Relaxed structures: Sn7C

Shear strain was applied to Sn7C between [001] and [110]. The strain is the decrease of the right angle between them, in hundredths of a radian. Indices refer to the conventional cell of the ordered crystal (P-43m). Only the atoms relaxed in the strained cells.

Sn7C (P-43m), relaxed in optB88-vdW (VASP):
{"group": "P-43m", "cell": {"a": 6.264}, "sites": [["C", "1b", 0.5, 0.5, 0.5], ["Sn", "3d", 0, 0, 0.5], ["Sn", "4e", 0.285, 0.285, 0.285]]}

Sn7C (P-43m), relaxed in r2SCAN+rVV10 (our DFT code):
{"group": "P-43m", "cell": {"a": 6.168}, "sites": [["C", "1b", 0.5, 0.5, 0.5], ["Sn", "3d", 0, 0, 0.5], ["Sn", "4e", 0.2845, 0.2845, 0.2845]]}

Sn7C (P-43m), relaxed in TM (VASP):
{"group": "P-43m", "cell": {"a": 6.151}, "sites": [["C", "1b", 0.5, 0.5, 0.5], ["Sn", "3d", 0, 0, 0.5], ["Sn", "4e", 0.2842, 0.2842, 0.2842]]}

Sn7C (P-43m), relaxed in HSE06 (our DFT code):
{"group": "P-43m", "cell": {"a": 6.174}, "sites": [["C", "1b", 0.5, 0.5, 0.5], ["Sn", "3d", 0, 0, 0.5], ["Sn", "4e", 0.2842, 0.2842, 0.2842]]}

Sn7C (P-43m), relaxed in HSEsol (our DFT code):
{"group": "P-43m", "cell": {"a": 6.113}, "sites": [["C", "1b", 0.5, 0.5, 0.5], ["Sn", "3d", 0, 0, 0.5], ["Sn", "4e", 0.2841, 0.2841, 0.2841]]}

Sn7C (P-43m), relaxed in LDA (CP2K):
{"group": "P-43m", "cell": {"a": 6.057}, "sites": [["C", "1b", 0.5, 0.5, 0.5], ["Sn", "3d", 0, 0, 0.5], ["Sn", "4e", 0.2834, 0.2834, 0.2834]]}

Sn7C (P-43m), +1.5% shear strain between [001] and [110], relaxed in r2SCAN (our DFT code):
{"group": "Cm", "cell": {"a": 8.763, "b": 8.763, "c": 6.197, "beta": 90.86}, "sites": [["C", "2a", 0.0008, 0, 0], ["Sn", "2a", 0.2173, 0, 0.2171], ["Sn", "2a", 0.2862, 0.5, 0.2142], ["Sn", "2a", 0.4992, 0, 0], ["Sn", "4b", 0.0003, 0.2155, 0.7845], ["Sn", "4b", 0.248, 0.2511, 0.4999]]}

Sn7C (P-43m), +1.5% shear strain between [001] and [110], relaxed in PBEsol (our DFT code):
{"group": "Cm", "cell": {"a": 8.721, "b": 8.72, "c": 6.166, "beta": 90.86}, "sites": [["C", "2a", 0.001, 0, 0.9999], ["Sn", "2a", 0.2163, 0, 0.2162], ["Sn", "2a", 0.2877, 0.5, 0.2126], ["Sn", "2a", 0.4993, 0, 0.0001], ["Sn", "4b", 0.0001, 0.2144, 0.7856], ["Sn", "4b", 0.2477, 0.2515, 0.4999]]}

Sn7C (P-43m), +1.5% shear strain between [001] and [110], relaxed in r2SCAN+rVV10 (our DFT code):
{"group": "Cm", "cell": {"a": 8.723, "b": 8.723, "c": 6.168, "beta": 90.86}, "sites": [["C", "2a", 0.0008, 0, 0.9999], ["Sn", "2a", 0.2173, 0, 0.2172], ["Sn", "2a", 0.2863, 0.5, 0.214], ["Sn", "2a", 0.4992, 0, 0.0001], ["Sn", "4b", 0.0002, 0.2155, 0.7845], ["Sn", "4b", 0.2479, 0.2513, 0.4999]]}

Sn7C (P-43m), +1.5% shear strain between [001] and [110], relaxed in HSE06 (our DFT code):
{"group": "Cm", "cell": {"a": 8.732, "b": 8.732, "c": 6.174, "beta": 90.86}, "sites": [["C", "2a", 0.0008, 0, 0], ["Sn", "2a", 0.2174, 0, 0.2173], ["Sn", "2a", 0.286, 0.5, 0.2143], ["Sn", "2a", 0.4993, 0, 0], ["Sn", "4b", 0.0002, 0.2158, 0.7843], ["Sn", "4b", 0.2481, 0.2511, 0.4999]]}

Sn7C (P-43m), +1.5% shear strain between [001] and [110], relaxed in HSEsol (our DFT code):
{"group": "Cm", "cell": {"a": 8.646, "b": 8.645, "c": 6.113, "beta": 90.86}, "sites": [["C", "2a", 0.0009, 0, 0.9999], ["Sn", "2a", 0.2176, 0, 0.2175], ["Sn", "2a", 0.2859, 0.5, 0.2143], ["Sn", "2a", 0.4993, 0, 0.0001], ["Sn", "4b", 0.0001, 0.2159, 0.7842], ["Sn", "4b", 0.248, 0.2512, 0.4999]]}

Sn7C (P-43m), +3% shear strain between [001] and [110], relaxed in r2SCAN (our DFT code):
{"group": "Cm", "cell": {"a": 8.764, "b": 8.763, "c": 6.197, "beta": 91.72}, "sites": [["C", "2a", 0.0016, 0, 0.9998], ["Sn", "2a", 0.2189, 0, 0.2186], ["Sn", "2a", 0.288, 0.5, 0.2128], ["Sn", "2a", 0.4984, 0, 0.0003], ["Sn", "4b", 0.0005, 0.2156, 0.7845], ["Sn", "4b", 0.2461, 0.2523, 0.4998]]}

Sn7C (P-43m), +3% shear strain between [001] and [110], relaxed in PBEsol (our DFT code):
{"group": "Cm", "cell": {"a": 8.721, "b": 8.72, "c": 6.167, "beta": 91.72}, "sites": [["C", "2a", 0.0023, 0, 0.9995], ["Sn", "2a", 0.2182, 0, 0.2184], ["Sn", "2a", 0.2901, 0.5, 0.2107], ["Sn", "2a", 0.4986, 0, 0.0008], ["Sn", "4b", 0.0001, 0.2146, 0.7857], ["Sn", "4b", 0.2453, 0.2532, 0.4996]]}

Sn7C (P-43m), +3% shear strain between [001] and [110], relaxed in r2SCAN+rVV10 (our DFT code):
{"group": "Cm", "cell": {"a": 8.724, "b": 8.723, "c": 6.169, "beta": 91.72}, "sites": [["C", "2a", 0.0019, 0, 0.9998], ["Sn", "2a", 0.2191, 0, 0.2192], ["Sn", "2a", 0.2883, 0.5, 0.2122], ["Sn", "2a", 0.4984, 0, 0.0004], ["Sn", "4b", 0.0004, 0.2156, 0.7845], ["Sn", "4b", 0.2458, 0.2527, 0.4997]]}

Sn7C (P-43m), +3% shear strain between [001] and [110], relaxed in HSE06 (our DFT code):
{"group": "Cm", "cell": {"a": 8.733, "b": 8.732, "c": 6.175, "beta": 91.72}, "sites": [["C", "2a", 0.0017, 0, 0.9998], ["Sn", "2a", 0.219, 0, 0.2189], ["Sn", "2a", 0.2877, 0.5, 0.2129], ["Sn", "2a", 0.4986, 0, 0.0003], ["Sn", "4b", 0.0003, 0.2158, 0.7843], ["Sn", "4b", 0.2462, 0.2523, 0.4997]]}

Sn7C (P-43m), +3% shear strain between [001] and [110], relaxed in HSEsol (our DFT code):
{"group": "Cm", "cell": {"a": 8.646, "b": 8.645, "c": 6.114, "beta": 91.72}, "sites": [["C", "2a", 0.0019, 0, 0.9998], ["Sn", "2a", 0.2193, 0, 0.2194], ["Sn", "2a", 0.2878, 0.5, 0.2127], ["Sn", "2a", 0.4986, 0, 0.0004], ["Sn", "4b", 0.0002, 0.2159, 0.7842], ["Sn", "4b", 0.246, 0.2526, 0.4997]]}

Sn7C (P-43m), +4.5% shear strain between [001] and [110], relaxed in r2SCAN (our DFT code):
{"group": "Cm", "cell": {"a": 8.765, "b": 8.763, "c": 6.198, "beta": 92.58}, "sites": [["C", "2a", 0.0025, 0, 0.9997], ["Sn", "2a", 0.2205, 0, 0.2207], ["Sn", "2a", 0.2898, 0.5, 0.2111], ["Sn", "2a", 0.4975, 0, 0.0005], ["Sn", "4b", 0.0007, 0.2155, 0.7846], ["Sn", "4b", 0.2441, 0.2537, 0.4995]]}

Sn7C (P-43m), +4.5% shear strain between [001] and [110], relaxed in PBEsol (our DFT code):
{"group": "Cm", "cell": {"a": 8.723, "b": 8.72, "c": 6.168, "beta": 92.58}, "sites": [["C", "2a", 0.0038, 0, 0.9989], ["Sn", "2a", 0.22, 0, 0.2209], ["Sn", "2a", 0.2929, 0.5, 0.2086], ["Sn", "2a", 0.498, 0, 0.0018], ["Sn", "4b", 0.2426, 0.2552, 0.4991], ["Sn", "4b", 0.5, 0.2853, 0.7857]]}

Sn7C (P-43m), +4.5% shear strain between [001] and [110], relaxed in optB88-vdW (VASP):
{"group": "Cm", "cell": {"a": 8.861, "b": 8.859, "c": 6.266, "beta": 92.58}, "sites": [["C", "2a", 0.0043, 0, 0.9993], ["Sn", "2a", 0.2208, 0, 0.2219], ["Sn", "2a", 0.2922, 0.5, 0.2087], ["Sn", "2a", 0.498, 0, 0.0014], ["Sn", "4b", 0.2426, 0.2554, 0.4992], ["Sn", "4b", 0.4998, 0.2849, 0.7852]]}

Sn7C (P-43m), +4.5% shear strain between [001] and [110], relaxed in r2SCAN+rVV10 (our DFT code):
{"group": "Cm", "cell": {"a": 8.725, "b": 8.723, "c": 6.169, "beta": 92.58}, "sites": [["C", "2a", 0.0031, 0, 0.9996], ["Sn", "2a", 0.2209, 0, 0.2214], ["Sn", "2a", 0.2904, 0.5, 0.2104], ["Sn", "2a", 0.4976, 0, 0.0007], ["Sn", "4b", 0.0004, 0.2156, 0.7845], ["Sn", "4b", 0.2436, 0.2543, 0.4994]]}

Sn7C (P-43m), +4.5% shear strain between [001] and [110], relaxed in HSE06 (our DFT code):
{"group": "Cm", "cell": {"a": 8.734, "b": 8.732, "c": 6.176, "beta": 92.58}, "sites": [["C", "2a", 0.0025, 0, 0.9998], ["Sn", "2a", 0.2205, 0, 0.2209], ["Sn", "2a", 0.2893, 0.5, 0.2112], ["Sn", "2a", 0.4977, 0, 0.0003], ["Sn", "4b", 0.0005, 0.2158, 0.7844], ["Sn", "4b", 0.2445, 0.2536, 0.4995]]}

Sn7C (P-43m), +4.5% shear strain between [001] and [110], relaxed in HSEsol (our DFT code):
{"group": "Cm", "cell": {"a": 8.647, "b": 8.645, "c": 6.115, "beta": 92.58}, "sites": [["C", "2a", 0.0028, 0, 0.9997], ["Sn", "2a", 0.2208, 0, 0.2216], ["Sn", "2a", 0.2895, 0.5, 0.2109], ["Sn", "2a", 0.4977, 0, 0.0005], ["Sn", "4b", 0.0004, 0.216, 0.7843], ["Sn", "4b", 0.2442, 0.254, 0.4994]]}

Sn7C (P-43m), +4.5% shear strain between [001] and [110], relaxed in LDA (CP2K):
{"group": "Cm", "cell": {"a": 8.568, "b": 8.565, "c": 6.058, "beta": 92.58}, "sites": [["C", "2a", 0.0026, 0, 0.9993], ["Sn", "2a", 0.2213, 0, 0.2216], ["Sn", "2a", 0.2891, 0.5, 0.2122], ["Sn", "2a", 0.4977, 0, 0.0009], ["Sn", "4b", 0.0005, 0.2167, 0.7836], ["Sn", "4b", 0.2442, 0.2535, 0.4994]]}
